Relaxed structures: KAlSiO4

Biaxial strain was applied to KAlSiO4 in the (110) plane. Positive strain is tensile. Indices refer to the conventional cell of the ordered crystal (I-4). The atoms and the rest of the lattice relaxed, so that the only stress is the imposed one.

KAlSiO4 (I-4), relaxed in r2SCAN+D4:
{"group": "I-4", "cell": {"a": 5.304, "c": 7.568}, "sites": [["Al", "2b", 0, 0, 0.5], ["K", "2a", 0, 0, 0], ["O", "8g", 0.0773, 0.2601, 0.6298], ["Si", "2d", 0, 0.5, 0.75]]}

KAlSiO4 (I-4), +1.2% biaxial strain in the (110) plane, relaxed in r2SCAN:
{"group": "C2", "cell": {"a": 7.461, "b": 7.685, "c": 5.331, "beta": 134.4}, "sites": [["Al", "2a", 0, 0.5001, 0], ["K", "2a", 0, 0.0019, 0], ["O", "4c", 0.0695, 0.6293, 0.3287], ["O", "4c", 0.2391, 0.8697, 0.8074], ["Si", "2b", 0, 0.7499, 0.5]]}

KAlSiO4 (I-4), +1.2% biaxial strain in the (110) plane, relaxed in PBEsol:
{"group": "C2", "cell": {"a": 7.457, "b": 7.695, "c": 5.328, "beta": 134.39}, "sites": [["Al", "2a", 0, 0.5002, 0], ["K", "2a", 0, 0.0021, 0], ["O", "4c", 0.0752, 0.6292, 0.3343], ["O", "4c", 0.239, 0.8698, 0.8129], ["Si", "2b", 0, 0.7499, 0.5]]}

KAlSiO4 (I-4), +2.4% biaxial strain in the (110) plane, relaxed in r2SCAN:
{"group": "C2", "cell": {"a": 7.398, "b": 7.776, "c": 5.341, "beta": 133.81}, "sites": [["Al", "2a", 0, 0.5002, 0], ["K", "2a", 0, 0.0034, 0], ["O", "4c", 0.0642, 0.6291, 0.3225], ["O", "4c", 0.2386, 0.8692, 0.8004], ["Si", "2b", 0, 0.7499, 0.5]]}

KAlSiO4 (I-4), +2.4% biaxial strain in the (110) plane, relaxed in PBEsol:
{"group": "C2", "cell": {"a": 7.393, "b": 7.787, "c": 5.338, "beta": 133.8}, "sites": [["Al", "2a", 0, 0.5003, 0], ["K", "2a", 0, 0.0038, 0], ["O", "4c", 0.0704, 0.6289, 0.3286], ["O", "4c", 0.2384, 0.8692, 0.8063], ["Si", "2b", 0, 0.7498, 0.5]]}

KAlSiO4 (I-4), +3.6% biaxial strain in the (110) plane, relaxed in r2SCAN:
{"group": "C2", "cell": {"a": 7.336, "b": 7.867, "c": 5.351, "beta": 133.23}, "sites": [["Al", "2a", 0, 0.5002, 0], ["K", "2a", 0, 0.0045, 0], ["O", "4c", 0.0583, 0.629, 0.3158], ["O", "4c", 0.2383, 0.8688, 0.7931], ["Si", "2b", 0, 0.7498, 0.5]]}

KAlSiO4 (I-4), +3.6% biaxial strain in the (110) plane, relaxed in PBEsol:
{"group": "C2", "cell": {"a": 7.331, "b": 7.878, "c": 5.348, "beta": 133.21}, "sites": [["Al", "2a", 0, 0.5003, 0], ["K", "2a", 0, 0.0051, 0], ["O", "4c", 0.065, 0.6287, 0.3223], ["O", "4c", 0.2379, 0.8688, 0.7995], ["Si", "2b", 0, 0.7498, 0.5]]}

KAlSiO4 (I-4), +3.6% biaxial strain in the (110) plane, relaxed in r2SCAN+D4:
{"group": "C2", "cell": {"a": 7.306, "b": 7.84, "c": 5.331, "beta": 133.2}, "sites": [["Al", "2a", 0, 0.5002, 0], ["K", "2a", 0, 0.0051, 0], ["O", "4c", 0.0633, 0.6288, 0.3206], ["O", "4c", 0.2381, 0.8686, 0.7977], ["Si", "2b", 0, 0.7498, 0.5]]}

KAlSiO4 (I-4), +3.6% biaxial strain in the (110) plane, other dimensions held, relaxed in r2SCAN:
{"group": "C2", "cell": {"a": 7.527, "b": 7.867, "c": 5.419, "beta": 133.99}, "sites": [["Al", "2a", 0, 0.5002, 0], ["K", "2a", 0, 0.0015, 0], ["O", "4c", 0.0453, 0.6296, 0.3041], ["O", "4c", 0.2392, 0.8696, 0.7828], ["Si", "2b", 0, 0.75, 0.5]]}

KAlSiO4 (I-4), +3.6% biaxial strain in the (110) plane, other dimensions held, relaxed in PBEsol:
{"group": "C2", "cell": {"a": 7.525, "b": 7.878, "c": 5.417, "beta": 133.99}, "sites": [["Al", "2a", 0, 0.4998, 0], ["K", "2a", 0, 0.9982, 0], ["O", "4c", 0.0511, 0.6303, 0.7901], ["O", "4c", 0.2413, 0.8707, 0.6885], ["Si", "2b", 0, 0.75, 0.5]]}
